Triclinic LiB3S5 from first principles

LiB3S5 was derived from KB3S5 (P1) by replacing K by Li.

VASP relaxed the cell in HSE06, with PBE PAW potentials (Li_sv, B, S), a 520 eV cutoff, Gaussian smearing of 0.02 eV, 25% exact exchange screened at 0.2 1/Å, and energies, forces and stresses corrected to twice the k-points along each axis by r2SCAN's change. A copy was also relaxed with r2SCAN (VASP) and the machine-learned potential PET-OMat-S.

Computing times, on virtual CPUs of a shared Intel Xeon server
Method | k-points | One run
HSE06 (VASP) | 3×3×3 | not given
r2SCAN (VASP) | 6×5×5 | not given
rSCAN (GPAW) | 6×5×5 | 4.6 min on 2 CPUs
r2SCAN-L (VASP) | 6×5×5 | not given
r2SCAN50 (VASP) | 3×3×3 | not given
PET-OMat-S | n/a | under 1 s on 1 CPU
One run is the wall time to compute the 9-atom cell from scratch, at fixed geometry with those k-points, plus any analysis of its bands, orbitals and charges, which differs between methods. Semilocal runs correct the energies, forces and stresses of HSE06 (VASP) for a coarse k-mesh, and a single run's time leaves them out.

An atom moved by 1.1 Å as the cell relaxed, so its bonds may not be those that it was built with. The cell's proportions changed by 23% as it relaxed. The formation energy's elemental references include the S8 molecule. The HSE06 k-mesh is coarse, which can put its gap about 0.05 eV off.

The crystal is triclinic, P1 (No. 1), with a = 5.364 Å, b = 6.029 Å, c = 6.052 Å, α = 91.4°, β = 109.3°, γ = 114.1°. Its sites are B (0.216, 0.515, 0.676), (0.534, 0.836, 0.427), (0.564, 0.354, 0.477); S (0.228, 0.252, 0.561), (0.484, 0.837, 0.712), (0.502, 0.077, 0.261), (0.583, 0.604, 0.281), (0.904, 0.458, 0.770); Li (0.934, 0.803, 0.022).

Band gap (eV): HSE06 gives 3.37, r2SCAN gives 2.70
Formation energy (eV/atom): HSE06 gives −0.620, r2SCAN gives −0.674, PET-OMat-S gives −0.561
Volume per atom (Å³): HSE06 gives 18.41, r2SCAN gives 18.22, PET-OMat-S gives 18.74
Bulk modulus (GPa): PET-OMat-S gives 26

In HSE06 the gap is indirect. r2SCAN50 typically makes a semiconductor's gap 2.2 eV too wide. The hybrid r2SCAN50 in the program VASP disagrees on the band gap, giving 5.96 eV.

At 0 K, PET-OMat-S finds no imaginary vibration in a supercell of 72 atoms.